HfAuAg2 (I4/mmm)

HfAuAg2 was built from ScAuAg2 (I4/mmm) by replacing Sc by Hf.

How was it computed?
The geometry is from PBEsol (our DFT code, 420 eV cutoff) under symmetry constraints. Values from the hybrid HSE06 (our DFT code) follow a separate relaxation.

Computing times, on virtual CPUs of a shared AMD EPYC server
Method | k-points | One run
PBEsol (our DFT code) | 12×12×12 | 40 s on 1 CPU
MS-B86bl (VASP) | 12×12×12 | not given
rSCAN (VASP) | 12×12×12 | not given
HSE06 (our DFT code) | 10×10×10 | 34 s on 8 CPUs
HISS (our DFT code) | 10×10×10 | 44 s on 8 CPUs
One run is the wall time to compute the 4-atom cell from scratch, at fixed geometry with those k-points, plus any analysis of its bands, orbitals and charges, which differs between methods.

The plasma energy is the unscreened one, from the bands' slopes on the Fermi surface, which was sampled on a fine grid of its own, and not on the k-mesh. It is not the plasmon's energy, which is shifted by transitions between bands. Among metals that have been measured, Drude fits to optical data mostly come within 10% of such values for simple and noble metals. They are up to about 40% lower for transition metals and their compounds, and lower still for strongly correlated ones. The mean over directions is a root mean square, and can be far from the value in any one direction: here the values in the basal plane and along c differ by a factor of up to 1.5. Spin-orbit coupling can matter with Au and Hf: in tests on metals with 5d elements, it lowered the plasma energy by 5% typically and 17% at most. The resistivity is only the part that phonons cause in a perfect, ordered crystal, by the Boltzmann equation with harmonic phonons and no thermal expansion. In tests, half of 74 compounds measured 1.1 to 2 times r2SCAN's value, or 1.2 to 2.1 times PBEsol's, in part from their defects. A quarter measured more, carbides often several times as much, and a few about a third less than was computed. Spin-orbit coupling is left out, and can matter with Au or Hf: in tests with Ta, W, Re, Ir and Pt, leaving it out put the resistivity 4 to 36% low. The mean over directions is the inverse of the mean conductivity, and is near a polycrystal's value. HSE06 tends to make a metal's bands too wide and its moments too large, so a GGA is often nearer to measurement.

Where are the atoms?
The crystal is tetragonal (I4/mmm). Its primitive cell in fractional coordinates:
a, b, c = 5.012, 5.012, 5.012 Å; α, β, γ = 131.09°, 131.09°, 71.67°
Hf 0 0 0
Ag 0.75 0.25 0.5
Ag 0.25 0.75 0.5
Au 0.5 0.5 0

What does the calculation predict?
Property | PBEsol | HSE06
Formation energy (eV/atom) | −0.169 | −0.094
Volume per atom (Å³) | 17.50 | 18.10
Resistivity from phonons at 300 K (mean over directions), in μΩ cm | 28.3 | n/a
Drude plasma energy (mean over directions), in eV | 4.51 | n/a

It has no band gap in PBEsol. It has none in HSE06 or HISS either.

What is known of its stability?
At 0 K, PBEsol finds no imaginary vibration in a supercell of 500 atoms.